PrCo4P12 (Im-3)

The starting structure is Materials Project mp-1105673.

Method
VASP relaxed the atoms and the lattice in PBE, with PBE PAW potentials (P, Co, Pr_3), a 520 eV cutoff, Gaussian smearing of 0.1 eV and 5×5×5 k-points along the computed cell's own vectors. The spins are collinear and spin–orbit coupling is left out, so no moment has an orbital part. An atom's moment is the part within a sphere round it, so the atoms' moments needn't add up to the cell's.

Computing times, on virtual CPUs of a shared server
Method | k-points | Work | Runs | Total CPU time
PBE (VASP) | 5×5×5 | 1 cell of 17 atoms, relaxed | 4 | 53 min
A total includes any relaxation, mostly from another method's geometry, and further runs for band edges, spin states, other properties or references, whose cells and meshes can differ.

The 4f electrons of Pr are frozen in the core, as in Pr³⁺, so no computed moment includes theirs. By Hund's rules the free ion has 3.2 μB, from spin and orbit together, and a crystal's field can lower that. The PBE formation energy is against the pure elements, each relaxed by the same method, and has no fitted corrections. In a test on known compounds, such values lay typically 0.05 eV per atom from measured enthalpies, and over 0.18 in one case of ten. It doesn't show whether the crystal is stable against other compounds.

Results
Net spin moment of the 17-atom cell, without the 4f electrons of Pr: PBE gives 0.00 μB
Formation energy: PBE gives −0.557 eV/atom
Volume: PBE gives 14.08 Å³ per atom

In PBE the state given has no atom with a moment of 0.1 μB or more, and no gap or one of under 0.1 eV. Its spins started with sizes of 2.5 μB on Co. The crystal was first relaxed from a start with parallel spins, and two other patterns of signs were then tried at that geometry. Both ended with much the same moments as the first. An order that wasn't tried may lie lower. The relaxation kept the symmetry of the atoms and their starting spins. Any distortions of under 0.02 Å were then averaged out.

Structure
The crystal is cubic (Im-3). Its 17-atom cell in extended XYZ format, in Å:
17
Lattice="-3.9113 3.9113 3.9113 3.9113 -3.9113 3.9113 3.9113 3.9113 -3.9113" pbc="T T T"
P 2.743 3.911 -1.137
P 1.168 0 5.048
P 2.743 3.911 1.137
P 1.168 0 2.775
P 3.911 -1.137 2.743
P 0 5.048 1.168
P 3.911 1.137 2.743
P 0 2.775 1.168
P -1.137 2.743 3.911
P 5.048 1.168 0
P 1.137 2.743 3.911
P 2.775 1.168 0
Co 1.956 1.956 -1.956
Co -1.956 1.956 1.956
Co 1.956 -1.956 1.956
Co 1.956 1.956 1.956
Pr 0 0 0

Spin moments in μB, without the 4f electrons of Pr, in the same order of atoms:
PBE: 0.00 0.00 0.00 0.00 0.00 0.00 0.00 0.00 0.00 0.00 0.00 0.00 0.00 0.00 0.00 0.00 0.00